Relaxed structures: MoSi2

In MoSi2, one Si atom in 18 was replaced by Sb or Bi. All runs used one cell of 27 atoms, in which the atoms and the lattice relaxed.

Sb substituting for Si in MoSi2 (P6222), 1 in 18, relaxed in r2SCAN (VASP):
27
Lattice="-6.9421 4.008 0 -6.9495 -4.0208 0.0087 4.6264 -0.0029 6.6388" pbc="T T T"
Mo -8.111 -2.028 1.122
Mo -3.464 -2.018 1.112
Si -5.751 -0.658 1.123
Si -1.147 -0.669 1.112
Si -10.406 -0.648 1.089
Si -8.126 0.643 1.116
Si -3.48 0.64 1.108
Si -5.816 -3.279 1.223
Mo -5.769 1.966 1.164
Si -2.39 2.655 3.211
Mo -4.628 -4.012 3.321
Si -4.616 -1.328 3.326
Si 0 -1.314 3.317
Mo -6.909 -0.009 3.269
Mo -2.306 -0.012 3.321
Si -9.258 1.314 3.322
Si -4.628 1.288 3.311
Si -0.022 1.307 3.345
Si -3.55 -3.314 5.541
Mo -5.756 -2.04 5.541
Sb -8.144 -0.661 5.541
Si -3.488 -0.663 5.544
Si 1.135 -0.672 5.528
Si -5.706 0.681 5.509
Mo -3.524 1.953 5.521
Mo -1.148 -1.949 5.551
Si -1.138 0.577 5.564

Sb substituting for Si in MoSi2 (P6222), 1 in 18, relaxed in PBEsol (Quantum ESPRESSO):
27
Lattice="-6.923 3.997 0 -6.9298 -4.0089 0.0085 4.6136 -0.003 6.6253" pbc="T T T"
Mo -8.087 -2.022 1.118
Mo -3.455 -2.012 1.109
Si -5.738 -0.658 1.12
Si -1.144 -0.668 1.11
Si -10.38 -0.648 1.086
Si -8.101 0.643 1.113
Si -3.469 0.641 1.106
Si -5.797 -3.272 1.217
Mo -5.754 1.96 1.162
Si -2.38 2.647 3.207
Mo -4.614 -4.001 3.315
Si -4.604 -1.326 3.319
Si 0.001 -1.312 3.311
Mo -6.89 -0.007 3.262
Mo -2.3 -0.011 3.315
Si -9.231 1.313 3.315
Si -4.614 1.288 3.305
Si -0.021 1.307 3.338
Si -3.538 -3.305 5.529
Mo -5.741 -2.033 5.529
Mo -1.146 -1.944 5.538
Sb -8.12 -0.659 5.529
Si -3.476 -0.663 5.532
Si 1.135 -0.67 5.517
Si -5.695 0.68 5.499
Mo -3.514 1.949 5.511
Si -1.138 0.58 5.551

Bi substituting for Si in MoSi2 (P6222), 1 in 18, relaxed in r2SCAN (VASP):
27
Lattice="-6.9739 4.0264 0 -6.9862 -4.0476 0.0181 4.6448 -0.0078 6.6496" pbc="T T T"
Mo -8.153 -2.05 1.131
Mo -3.482 -2.037 1.121
Si -10.465 -0.658 1.091
Si -5.768 -0.659 1.13
Si -1.156 -0.679 1.117
Si -8.171 0.633 1.13
Si -3.492 0.637 1.111
Mo -5.786 1.955 1.191
Si -5.846 -3.263 1.265
Si -2.436 2.644 3.184
Mo -4.652 -4.039 3.336
Si -4.637 -1.345 3.338
Si 0.002 -1.318 3.32
Mo -6.925 -0.017 3.259
Mo -2.316 -0.016 3.328
Si -9.302 1.317 3.332
Si -4.652 1.274 3.32
Si -0.027 1.315 3.358
Si 1.142 -0.687 5.538
Si -5.723 0.678 5.518
Mo -3.574 1.932 5.54
Si -3.607 -3.322 5.558
Mo -5.767 -2.075 5.558
Mo -1.154 -1.929 5.559
Bi -8.206 -0.667 5.558
Si -3.502 -0.678 5.561
Si -1.142 0.559 5.58

Bi substituting for Si in MoSi2 (P6222), 1 in 18, relaxed in PBEsol (Quantum ESPRESSO):
27
Lattice="-6.9536 4.0147 0 -6.9651 -4.0345 0.0175 4.6312 -0.0078 6.6359" pbc="T T T"
Mo -8.127 -2.042 1.127
Mo -3.473 -2.03 1.118
Si -10.438 -0.656 1.087
Si -5.754 -0.659 1.126
Si -1.152 -0.677 1.114
Si -8.144 0.633 1.126
Si -3.481 0.638 1.109
Mo -5.77 1.949 1.188
Si -5.827 -3.256 1.259
Si -2.424 2.637 3.18
Mo -4.638 -4.028 3.33
Si -4.624 -1.342 3.33
Si 0.002 -1.316 3.314
Mo -6.904 -0.015 3.251
Mo -2.31 -0.015 3.322
Si -9.274 1.314 3.326
Si -4.637 1.275 3.314
Si -0.028 1.315 3.352
Si -3.593 -3.312 5.546
Mo -5.75 -2.067 5.546
Mo -1.151 -1.924 5.546
Bi -8.179 -0.665 5.546
Si -3.49 -0.677 5.548
Si 1.141 -0.685 5.528
Si -5.711 0.677 5.508
Mo -3.563 1.929 5.53
Si -1.141 0.562 5.568
